Relaxed structures: Rb2Ag2ZrSe2Te2

One point defect at a time was put into Rb2Ag2ZrSe2Te2: Se vacancy; Te-on-Ag antisite (site 2 of 2); Se interstitial. The perfect cell has 36 atoms. Its lattice was held, and the atoms relaxed.

Rb2Ag2ZrSe2Te2 (C2), relaxed in HSE06:
{"group": "C2", "cell": {"a": 6.45, "b": 14.564, "c": 6.437, "beta": 91.71}, "sites": [["Ag", "2a", 0, 0.2387, 0], ["Ag", "2b", 0, 0.7392, 0.5], ["Rb", "4c", 0.2433, 0.9994, 0.7445], ["Se", "4c", 0.2204, 0.635, 0.7794], ["Te", "4c", 0.2479, 0.8502, 0.2474], ["Zr", "2a", 0, 0.7379, 0]]}

A neutral Se vacancy in Rb2Ag2ZrSe2Te2 (C2), 36-atom cell, relaxed in HSE06:
35
Lattice="-3.4064 7.2822 6.4399 -3.4064 -7.2822 6.4399 12.9 0 -0.021" pbc="T T T"
Rb 11.243 -0.054 1.626
Rb 4.871 -0.004 1.635
Ag 9.58 3.46 3.233
Ag 3.394 3.366 3.46
Rb 8.065 -0.169 4.821
Rb 1.398 -0.01 4.77
Te 7.863 5.006 4.835
Te 1.35 5.175 4.82
Te -1.716 -2.236 4.915
Te 4.785 -2.085 4.867
Se 7.763 -5.285 5.023
Se -1.97 1.924 5.044
Se 1.337 -5.286 5.083
Ag 5.532 3.479 5.224
Zr 6.302 -3.789 6.45
Ag 3.087 -3.71 6.445
Ag -0.243 3.459 6.431
Zr 2.914 3.709 6.449
Zr -0.124 -3.807 6.524
Zr 9.427 3.389 6.46
Ag -3.347 -3.854 6.569
Se 4.817 -5.293 7.83
Se 1.669 1.958 7.763
Se 8.045 1.876 7.889
Se -1.52 -5.291 8.031
Te -1.923 5.069 8.039
Te 4.66 5.085 7.967
Te 1.412 -2.158 8.094
Te 7.856 -2.215 8.085
Rb -1.794 0.009 8.117
Rb 4.775 0.124 8.148
Ag -3.516 3.409 9.695
Ag 2.999 3.525 9.652
Rb 1.243 0.046 11.212
Rb -5.209 0.031 11.288

A neutral Se vacancy in Rb2Ag2ZrSe2Te2 (C2), 36-atom cell, relaxed in PBEsol:
35
Lattice="-3.3272 7.0961 6.2929 -3.3272 -7.0961 6.2929 12.5841 0 -0.0291" pbc="T T T"
Rb 4.775 0.005 1.593
Rb 11.03 0.02 1.624
Ag 9.34 3.386 3.139
Ag 3.382 3.238 3.412
Te 4.611 -2.048 4.69
Rb 7.789 -0.091 4.652
Rb 1.366 0.009 4.67
Te 1.296 5.027 4.654
Te 7.646 4.958 4.661
Te -1.724 -2.143 4.774
Se 1.315 -5.194 4.901
Se 7.626 -5.19 4.875
Se -1.901 1.855 4.878
Ag 5.448 3.36 5.225
Ag 3.003 -3.664 6.281
Zr 6.145 -3.7 6.291
Zr 9.183 3.338 6.282
Ag -0.25 3.36 6.277
Zr 2.829 3.56 6.303
Ag -3.265 -3.762 6.432
Zr -0.13 -3.714 6.368
Se 4.662 -5.206 7.688
Se 1.535 1.874 7.665
Se 7.748 1.852 7.691
Te 4.635 4.893 7.788
Se -1.517 -5.178 7.904
Te 1.428 -2.111 7.95
Te 7.69 -2.113 7.911
Rb -1.742 0.062 7.935
Rb 4.634 0.131 7.916
Te -1.832 4.963 7.895
Ag 2.939 3.406 9.428
Ag -3.464 3.33 9.459
Rb 1.188 0.052 10.948
Rb -5.115 0.064 11.013

A neutral Se vacancy in Rb2Ag2ZrSe2Te2 (C2), 36-atom cell, relaxed in r2SCAN:
35
Lattice="-3.3772 7.2553 6.3948 -3.3772 -7.2553 6.3948 12.8056 0 -0.0123" pbc="T T T"
Rb 4.856 0.012 1.636
Rb 11.199 0.003 1.664
Ag 9.509 3.461 3.218
Ag 3.407 3.287 3.458
Rb 1.387 0.011 4.737
Te 4.725 -2.077 4.818
Rb 7.97 -0.115 4.755
Te 7.79 5.012 4.799
Te 1.356 5.142 4.77
Te -1.727 -2.217 4.869
Se 1.337 -5.284 5.02
Se 7.725 -5.284 4.985
Se -1.934 1.911 4.984
Ag 5.509 3.398 5.183
Zr 6.253 -3.776 6.411
Ag 3.061 -3.711 6.4
Ag -0.227 3.441 6.383
Zr 9.363 3.388 6.417
Zr 2.922 3.658 6.404
Ag -3.323 -3.849 6.527
Zr -0.128 -3.799 6.475
Se 1.637 1.937 7.749
Se 4.764 -5.287 7.807
Se 7.952 1.879 7.841
Te 4.666 5.054 7.929
Se -1.526 -5.291 7.994
Te 7.815 -2.189 8.042
Te -1.874 5.055 8.001
Te 1.414 -2.157 8.058
Rb -1.758 0.05 8.078
Rb 4.736 0.131 8.106
Ag -3.498 3.403 9.621
Ag 2.991 3.513 9.594
Rb 1.233 0.062 11.131
Rb -5.177 0.051 11.189

A neutral Te-on-Ag antisite (site 2 of 2) in Rb2Ag2ZrSe2Te2 (C2), 36-atom cell, spin-polarized, relaxed in HSE06:
{"group": "C2", "cell": {"a": 14.571, "b": 14.564, "c": 12.9, "beta": 117.97}, "sites": [["Ag", "2a", 0, 0.5115, 0], ["Ag", "4c", 0.0091, 0.0083, 0.254], ["Ag", "4c", 0.2378, 0.0298, 0.6267], ["Ag", "4c", 0.2496, 0.0161, 0.1244], ["Rb", "4c", 0.1121, 0.7467, 0.4281], ["Rb", "4c", 0.1173, 0.2448, 0.1691], ["Rb", "4c", 0.118, 0.2441, 0.6894], ["Rb", "4c", 0.1239, 0.7528, 0.9302], ["Se", "4c", 0.1319, 0.113, 0.9274], ["Se", "4c", 0.1419, 0.6207, 0.1741], ["Se", "4c", 0.1494, 0.1172, 0.4255], ["Se", "4c", 0.1521, 0.6321, 0.6976], ["Te", "2b", 0, 0.4425, 0.5], ["Te", "4c", 0.123, 0.9057, 0.6852], ["Te", "4c", 0.1276, 0.4022, 0.9394], ["Te", "4c", 0.1394, 0.8978, 0.1996], ["Te", "4c", 0.1469, 0.394, 0.4174], ["Zr", "4c", 0.2328, 0.5136, 0.6209], ["Zr", "4c", 0.2468, 0.0138, 0.8756]]}

A neutral Te-on-Ag antisite (site 2 of 2) in Rb2Ag2ZrSe2Te2 (C2), 36-atom cell, spin-polarized, relaxed in PBEsol:
{"group": "C2", "cell": {"a": 14.237, "b": 14.192, "c": 12.584, "beta": 118.0}, "sites": [["Ag", "2a", 0, 0.5119, 0], ["Ag", "4c", 0.0088, 0.0101, 0.2533], ["Ag", "4c", 0.2382, 0.0302, 0.626], ["Ag", "4c", 0.2494, 0.0172, 0.1243], ["Rb", "4c", 0.1102, 0.743, 0.4236], ["Rb", "4c", 0.116, 0.2437, 0.1657], ["Rb", "4c", 0.1167, 0.2412, 0.6835], ["Rb", "4c", 0.1233, 0.753, 0.9303], ["Se", "4c", 0.1299, 0.116, 0.9287], ["Se", "4c", 0.1376, 0.6228, 0.1758], ["Se", "4c", 0.1449, 0.1218, 0.426], ["Se", "4c", 0.1492, 0.6342, 0.6976], ["Te", "2b", 0, 0.4431, 0.5], ["Te", "4c", 0.1192, 0.9046, 0.6802], ["Te", "4c", 0.124, 0.4009, 0.9332], ["Te", "4c", 0.1349, 0.8967, 0.1934], ["Te", "4c", 0.1492, 0.3902, 0.4138], ["Zr", "4c", 0.2341, 0.5129, 0.6203], ["Zr", "4c", 0.2476, 0.0138, 0.8755]]}

A neutral Te-on-Ag antisite (site 2 of 2) in Rb2Ag2ZrSe2Te2 (C2), 36-atom cell, spin-polarized, relaxed in r2SCAN:
{"group": "C2", "cell": {"a": 14.464, "b": 14.511, "c": 12.806, "beta": 117.89}, "sites": [["Ag", "2a", 0, 0.511, 0], ["Ag", "4c", 0.0093, 0.0093, 0.2529], ["Ag", "4c", 0.2362, 0.0308, 0.6262], ["Ag", "4c", 0.2498, 0.5173, 0.8749], ["Rb", "4c", 0.1112, 0.7446, 0.4257], ["Rb", "4c", 0.1159, 0.2436, 0.167], ["Rb", "4c", 0.1162, 0.2414, 0.6859], ["Rb", "4c", 0.1219, 0.7522, 0.9294], ["Se", "4c", 0.1311, 0.1145, 0.9286], ["Se", "4c", 0.1399, 0.6214, 0.1747], ["Se", "4c", 0.1472, 0.1192, 0.4251], ["Se", "4c", 0.1498, 0.6331, 0.6969], ["Te", "2b", 0, 0.4402, 0.5], ["Te", "4c", 0.1207, 0.9058, 0.6835], ["Te", "4c", 0.1265, 0.4016, 0.9369], ["Te", "4c", 0.1382, 0.8978, 0.1973], ["Te", "4c", 0.1486, 0.3938, 0.4144], ["Zr", "4c", 0.2326, 0.5136, 0.6202], ["Zr", "4c", 0.2471, 0.014, 0.876]]}

A neutral Se interstitial in Rb2Ag2ZrSe2Te2 (C2), 36-atom cell, relaxed in HSE06:
37
Lattice="-3.4064 7.2822 6.4399 -3.4064 -7.2822 6.4399 12.9 0 -0.021" pbc="T T T"
Rb 4.796 -0.054 1.599
Rb 11.359 0.331 1.997
Ag 9.63 3.347 3.074
Ag 3.081 3.41 3.178
Te 7.342 4.401 4.308
Te -1.747 -2.185 4.826
Te 4.675 -2.12 4.833
Rb 1.454 -0.1 4.824
Rb 7.876 -0.023 4.8
Te 1.473 5.068 4.789
Se 7.686 -5.227 4.878
Se 1.324 -5.293 5.017
Se 4.379 1.841 4.996
Se -1.984 2.028 5.042
Se 8.734 5.996 5.716
Zr 6.236 -3.806 6.349
Zr -0.202 -3.829 6.412
Ag 3.032 -3.763 6.43
Ag 9.471 -3.828 6.357
Zr 2.987 3.425 6.401
Ag -0.193 3.491 6.438
Zr 9.439 3.583 6.407
Ag 6.126 3.221 6.579
Se 4.791 -5.393 7.707
Se -1.67 -5.353 7.789
Se 1.532 1.952 7.851
Se 8.076 1.968 7.858
Te 1.311 -2.19 8.023
Te 7.808 -2.222 7.992
Rb -1.738 0.063 8.03
Te 4.574 5.072 7.959
Te -1.763 5.041 8.129
Rb 4.64 -0.023 8.163
Ag 2.862 3.558 9.594
Ag -3.465 3.488 9.669
Rb -4.852 0.081 10.983
Rb 1.282 -0.05 11.232

A neutral Se interstitial in Rb2Ag2ZrSe2Te2 (C2), 36-atom cell, relaxed in PBEsol:
37
Lattice="-3.3272 7.0961 6.2929 -3.3272 -7.0961 6.2929 12.5841 0 -0.0291" pbc="T T T"
Rb 4.724 -0.017 1.56
Rb 11.093 0.299 1.907
Ag 9.437 3.195 3.014
Ag 3.032 3.358 3.103
Te 7.094 4.116 4.116
Se 7.558 -5.085 4.735
Te -1.759 -2.11 4.662
Te 4.513 -2.03 4.694
Rb 1.329 -0.015 4.693
Rb 7.682 -0.036 4.676
Te 1.402 4.979 4.654
Se 1.34 -5.171 4.836
Se 4.27 1.733 4.838
Se -1.866 1.91 4.936
Se 8.379 5.857 5.471
Zr -0.192 -3.716 6.246
Zr 6.083 -3.695 6.214
Ag 9.246 -3.716 6.243
Zr 9.173 3.473 6.218
Ag 2.958 -3.682 6.28
Zr 2.913 3.343 6.259
Ag -0.205 3.436 6.319
Ag 5.975 3.066 6.423
Se 4.637 -5.316 7.545
Se -1.649 -5.225 7.661
Se 7.864 1.848 7.716
Se 1.442 1.912 7.738
Te 1.314 -2.07 7.835
Te 4.545 4.958 7.795
Te 7.654 -2.142 7.879
Rb -1.703 0.064 7.898
Te -1.76 5.027 7.911
Rb 4.547 -0.02 8.025
Ag -3.376 3.415 9.42
Ag 2.809 3.504 9.38
Rb -4.791 0.118 10.804
Rb 1.303 -0.064 10.959

A neutral Se interstitial in Rb2Ag2ZrSe2Te2 (C2), 36-atom cell, relaxed in r2SCAN:
37
Lattice="-3.3772 7.2553 6.3948 -3.3772 -7.2553 6.3948 12.8056 0 -0.0123" pbc="T T T"
Rb 4.792 -0.021 1.607
Rb 11.287 0.33 1.98
Ag 9.588 3.308 3.068
Ag 3.073 3.414 3.156
Te 7.264 4.318 4.244
Se 7.659 -5.209 4.833
Te -1.761 -2.179 4.766
Te 4.627 -2.101 4.799
Rb 1.392 -0.04 4.769
Rb 7.818 -0.01 4.751
Te 1.452 5.064 4.751
Se 4.349 1.806 4.943
Se 1.343 -5.285 4.957
Se -1.929 1.995 5.013
Se 8.614 5.963 5.654
Zr 6.196 -3.793 6.317
Ag 9.409 -3.822 6.336
Zr -0.198 -3.816 6.357
Ag 3.015 -3.758 6.392
Zr 2.975 3.413 6.363
Ag -0.185 3.487 6.415
Zr 9.368 3.56 6.365
Ag 6.084 3.17 6.539
Se 4.746 -5.402 7.67
Se -1.66 -5.345 7.759
Se 1.513 1.946 7.835
Se 8.015 1.931 7.831
Te 4.59 5.06 7.914
Te 1.312 -2.152 7.955
Te 7.777 -2.208 7.972
Rb -1.725 0.075 8.014
Rb 4.627 -0.014 8.146
Te -1.747 5.057 8.076
Ag 2.86 3.569 9.535
Ag -3.43 3.474 9.593
Rb -4.841 0.104 10.936
Rb 1.297 -0.041 11.133
